Relaxed structures: GaAl3As4

In GaAl3As4, every Al atom was replaced by B, In or Sb. Each began in the structure of GaAl3As4, and the atoms and the lattice relaxed within its symmetry.

GaAl3As4 (P-3m1), relaxed in PBEsol (our DFT code):
{"group": "P-3m1", "cell": {"a": 3.739, "c": 12.071}, "sites": [["Al", "1b", 0, 0, 0.5], ["Al", "2c", 0, 0, 0.2525], ["As", "2d", "1/3", "2/3", 0.377], ["As", "2d", "1/3", "2/3", 0.8697], ["Ga", "1a", 0, 0, 0]]}

GaAl3As4 (P-3m1), relaxed in MS-B86bl (VASP):
{"group": "P-3m1", "cell": {"a": 3.774, "c": 12.025}, "sites": [["Al", "1b", 0, 0, 0.5], ["Al", "2c", 0, 0, 0.2521], ["As", "2d", "1/3", "2/3", 0.3774], ["As", "2d", "1/3", "2/3", 0.8683], ["Ga", "1a", 0, 0, 0]]}

GaAl3As4 (P-3m1), relaxed in r2SCAN (our DFT code):
{"group": "P-3m1", "cell": {"a": 3.76, "c": 12.008}, "sites": [["Al", "1b", 0, 0, 0.5], ["Al", "2c", 0, 0, 0.2523], ["As", "2d", "1/3", "2/3", 0.3772], ["As", "2d", "1/3", "2/3", 0.8692], ["Ga", "1a", 0, 0, 0]]}

GaAl3As4 (P-3m1), relaxed in HSE12s (our DFT code):
{"group": "P-3m1", "cell": {"a": 3.745, "c": 12.009}, "sites": [["Al", "1b", 0, 0, 0.5], ["Al", "2c", 0, 0, 0.2527], ["As", "2d", "1/3", "2/3", 0.3772], ["As", "2d", "1/3", "2/3", 0.8693], ["Ga", "1a", 0, 0, 0]]}

GaAl3As4 (P-3m1), relaxed in HSE06 (our DFT code):
{"group": "P-3m1", "cell": {"a": 3.747, "c": 12.044}, "sites": [["Al", "1b", 0, 0, 0.5], ["Al", "2c", 0, 0, 0.2528], ["As", "2d", "1/3", "2/3", 0.3773], ["As", "2d", "1/3", "2/3", 0.8693], ["Ga", "1a", 0, 0, 0]]}

GaAl3As4 (P-3m1), relaxed in LDA (SIESTA):
{"group": "P-3m1", "cell": {"a": 3.728, "c": 12.043}, "sites": [["Al", "1b", 0, 0, 0.5], ["Al", "2c", 0, 0, 0.2526], ["As", "2d", "1/3", "2/3", 0.3772], ["As", "2d", "1/3", "2/3", 0.869], ["Ga", "1a", 0, 0, 0]]}

GaB3As4 (P-3m1), unstable to distortion according to a learned potential, relaxed in PBEsol (our DFT code):
{"group": "P-3m1", "cell": {"a": 3.299, "c": 13.463}, "sites": [["As", "2d", "1/3", "2/3", 0.4102], ["As", "2d", "1/3", "2/3", 0.8102], ["B", "1b", 0, 0, 0.5], ["B", "2c", 0, 0, 0.2249], ["Ga", "1a", 0, 0, 0]]}

GaIn3As4 (P-3m1), relaxed in PBEsol (our DFT code):
{"group": "P-3m1", "cell": {"a": 3.881, "c": 13.392}, "sites": [["As", "2d", "1/3", "2/3", 0.3716], ["As", "2d", "1/3", "2/3", 0.8888], ["Ga", "1a", 0, 0, 0], ["In", "1b", 0, 0, 0.5], ["In", "2c", 0, 0, 0.2432]]}

GaIn3As4 (P-3m1), relaxed in HSE12s (our DFT code):
{"group": "P-3m1", "cell": {"a": 3.917, "c": 13.283}, "sites": [["As", "2d", "1/3", "2/3", 0.3714], ["As", "2d", "1/3", "2/3", 0.8883], ["Ga", "1a", 0, 0, 0], ["In", "1b", 0, 0, 0.5], ["In", "2c", 0, 0, 0.2434]]}

GaIn3As4 (P-3m1), relaxed in HSE06 (our DFT code):
{"group": "P-3m1", "cell": {"a": 3.918, "c": 13.318}, "sites": [["As", "2d", "1/3", "2/3", 0.3714], ["As", "2d", "1/3", "2/3", 0.8883], ["Ga", "1a", 0, 0, 0], ["In", "1b", 0, 0, 0.5], ["In", "2c", 0, 0, 0.2434]]}

GaSb3As4 (P-3m1), unstable to distortion according to a learned potential, relaxed in MS-B86bl (VASP):
{"group": "P-3m1", "cell": {"a": 3.912, "c": 14.053}, "sites": [["As", "2d", "1/3", "2/3", 0.3717], ["As", "2d", "1/3", "2/3", 0.889], ["Ga", "1a", 0, 0, 0], ["Sb", "1b", 0, 0, 0.5], ["Sb", "2c", 0, 0, 0.2384]]}

GaSb3As4 (P-3m1), unstable to distortion according to a learned potential, relaxed in r2SCAN (our DFT code):
{"group": "P-3m1", "cell": {"a": 3.935, "c": 14.047}, "sites": [["As", "2d", "1/3", "2/3", 0.3728], ["As", "2d", "1/3", "2/3", 0.8875], ["Ga", "1a", 0, 0, 0], ["Sb", "1b", 0, 0, 0.5], ["Sb", "2c", 0, 0, 0.2383]]}

GaSb3As4 (P-3m1), unstable to distortion according to a learned potential, relaxed in HSE12s (our DFT code):
{"group": "P-3m1", "cell": {"a": 3.905, "c": 14.026}, "sites": [["As", "2d", "1/3", "2/3", 0.3726], ["As", "2d", "1/3", "2/3", 0.886], ["Ga", "1a", 0, 0, 0], ["Sb", "1b", 0, 0, 0.5], ["Sb", "2c", 0, 0, 0.2389]]}

GaSb3As4 (P-3m1), unstable to distortion according to a learned potential, relaxed in HSE06 (our DFT code):
{"group": "P-3m1", "cell": {"a": 3.908, "c": 14.043}, "sites": [["As", "2d", "1/3", "2/3", 0.3725], ["As", "2d", "1/3", "2/3", 0.8863], ["Ga", "1a", 0, 0, 0], ["Sb", "1b", 0, 0, 0.5], ["Sb", "2c", 0, 0, 0.2388]]}

GaSb3As4 (P-3m1), unstable to distortion according to a learned potential, relaxed in LDA (SIESTA):
{"group": "P-3m1", "cell": {"a": 3.896, "c": 13.983}, "sites": [["As", "2d", "1/3", "2/3", 0.3712], ["As", "2d", "1/3", "2/3", 0.8909], ["Ga", "1a", 0, 0, 0], ["Sb", "1b", 0, 0, 0.5], ["Sb", "2c", 0, 0, 0.2377]]}

GaSb3As4 (P-3m1), held on the lattice of GaAl3As4, relaxed in PBEsol (our DFT code):
{"group": "P-3m1", "cell": {"a": 3.739, "c": 12.07}, "sites": [["As", "2d", "1/3", "2/3", 0.3701], ["As", "2d", "1/3", "2/3", 0.8957], ["Ga", "1a", 0, 0, 0], ["Sb", "1b", 0, 0, 0.5], ["Sb", "2c", 0, 0, 0.2377]]}

GaSb3As4 (P-3m1), held on the lattice of GaAl3As4, relaxed in r2SCAN (our DFT code):
{"group": "P-3m1", "cell": {"a": 3.76, "c": 12.005}, "sites": [["As", "2d", "1/3", "2/3", 0.3702], ["As", "2d", "1/3", "2/3", 0.8955], ["Ga", "1a", 0, 0, 0], ["Sb", "1b", 0, 0, 0.5], ["Sb", "2c", 0, 0, 0.2377]]}

GaSb3As4 (P-3m1), held on the lattice of GaAl3As4, relaxed in HSE12s (our DFT code):
{"group": "P-3m1", "cell": {"a": 3.745, "c": 12.007}, "sites": [["As", "2d", "1/3", "2/3", 0.3705], ["As", "2d", "1/3", "2/3", 0.8948], ["Ga", "1a", 0, 0, 0], ["Sb", "1b", 0, 0, 0.5], ["Sb", "2c", 0, 0, 0.2384]]}

GaSb3As4 (P-3m1), held on the lattice of GaAl3As4, relaxed in HSE06 (our DFT code):
{"group": "P-3m1", "cell": {"a": 3.747, "c": 12.043}, "sites": [["As", "2d", "1/3", "2/3", 0.3705], ["As", "2d", "1/3", "2/3", 0.8949], ["Ga", "1a", 0, 0, 0], ["Sb", "1b", 0, 0, 0.5], ["Sb", "2c", 0, 0, 0.2383]]}
